Relaxed structures: CaLa2Ru

Films of CaLa2Ru with (100) faces were cut to different thicknesses. Each has the bulk's composition, and bare surfaces. Indices refer to the conventional cell of the ordered crystal (C2/m). The in-plane lattice was held at the bulk's, and all atoms relaxed.

CaLa2Ru (C2/m), relaxed in PBEsol:
{"group": "C2/m", "cell": {"a": 12.563, "b": 3.948, "c": 9.737, "beta": 90.25}, "sites": [["Ca", "4i", 0.1468, 0, 0.4309], ["La", "4i", 0.0873, 0.5, 0.7526], ["La", "4i", 0.1461, 0, 0.0807], ["Ru", "4i", 0.2297, 0, 0.7836]]}

The (100) surface of CaLa2Ru (C2/m), 6.3 Å film, relaxed in r2SCAN:
8
Lattice="3.9809 0 0 0 10.0102 0 0 0 17.0862" pbc="T T F"
La 1.99 7.558 6.556
La 0 0.812 7.211
Ca 0 4.308 7.282
Ru 0 7.849 8.302
Ru 1.99 2.133 8.784
Ca 1.99 5.674 9.804
La 1.99 9.17 9.875
La 0 2.424 10.53

The (100) surface of CaLa2Ru (C2/m), 6.3 Å film, relaxed in PBEsol:
8
Lattice="3.9485 0 0 0 9.7376 0 0 0 17.0862" pbc="T T F"
La 1.974 7.348 6.566
La 0 0.754 7.209
Ca 0 4.195 7.293
Ru 0 7.629 8.326
Ru 1.974 2.081 8.761
Ca 1.974 5.515 9.793
La 1.974 8.956 9.877
La 0 2.362 10.52

The (100) surface of CaLa2Ru (C2/m), 12.6 Å film, relaxed in r2SCAN:
16
Lattice="3.9809 0 0 0 10.0102 0 0 0 23.3669" pbc="T T F"
La 1.99 7.556 6.441
La 0 0.846 7.098
Ca 0 4.34 7.203
Ru 0 7.837 8.134
Ru 1.99 2.141 8.637
La 1.99 9.188 9.745
Ca 1.99 5.717 9.805
La 0 2.442 10.469
La 0 7.511 12.898
La 1.99 0.765 13.622
Ca 1.99 4.236 13.562
Ru 1.99 7.813 14.73
Ru 0 2.117 15.233
Ca 0 5.613 16.164
La 0 9.107 16.269
La 1.99 2.398 16.926

The (100) surface of CaLa2Ru (C2/m), 12.6 Å film, relaxed in PBEsol:
16
Lattice="3.9485 0 0 0 9.7376 0 0 0 23.3669" pbc="T T F"
La 1.974 7.343 6.532
La 0 0.786 7.196
Ca 0 4.217 7.308
Ru 0 7.609 8.248
Ru 1.974 2.078 8.717
La 1.974 8.961 9.826
Ca 1.974 5.538 9.857
La 0 2.37 10.568
La 0 7.313 12.799
La 1.974 0.722 13.541
Ca 1.974 4.144 13.51
Ru 1.974 7.604 14.65
Ru 0 2.073 15.119
Ca 0 5.466 16.058
La 0 8.896 16.171
La 1.974 2.34 16.835

The (100) surface of CaLa2Ru (C2/m), 18.8 Å film, relaxed in r2SCAN:
24
Lattice="3.9809 0 0 0 10.0102 0 0 0 29.6476" pbc="T T F"
La 1.99 7.56 6.341
La 0 0.846 6.998
Ca 0 4.342 7.1
Ru 0 7.834 8.034
Ru 1.99 2.141 8.539
La 1.99 9.19 9.649
Ca 1.99 5.722 9.703
La 0 2.46 10.361
La 0 7.512 12.801
La 1.99 0.801 13.5
Ca 1.99 4.27 13.481
Ru 1.99 7.802 14.554
Ru 0 2.123 15.094
La 0 9.124 16.147
Ca 0 5.655 16.167
La 1.99 2.413 16.846
La 1.99 7.465 19.287
Ca 0 4.203 19.945
La 0 0.735 19.998
Ru 0 7.784 21.109
Ru 1.99 2.091 21.614
Ca 1.99 5.583 22.548
La 1.99 9.079 22.649
La 0 2.365 23.307

The (100) surface of CaLa2Ru (C2/m), 18.8 Å film, relaxed in PBEsol:
24
Lattice="3.9485 0 0 0 9.7376 0 0 0 29.6476" pbc="T T F"
La 1.974 7.354 6.531
La 0 0.792 7.199
Ca 0 4.223 7.306
Ru 0 7.611 8.249
Ru 1.974 2.083 8.723
La 1.974 8.968 9.829
Ca 1.974 5.546 9.85
La 0 2.394 10.564
La 0 7.313 12.776
La 1.974 0.756 13.523
Ca 1.974 4.168 13.527
Ru 1.974 7.589 14.566
Ru 0 2.066 15.081
Ca 0 5.487 16.121
La 0 8.899 16.124
La 1.974 2.342 16.872
La 1.974 7.261 19.084
La 0 0.686 19.819
Ca 0 4.109 19.798
Ru 0 7.572 20.925
Ru 1.974 2.043 21.399
Ca 1.974 5.432 22.342
La 1.974 8.863 22.449
La 0 2.301 23.117
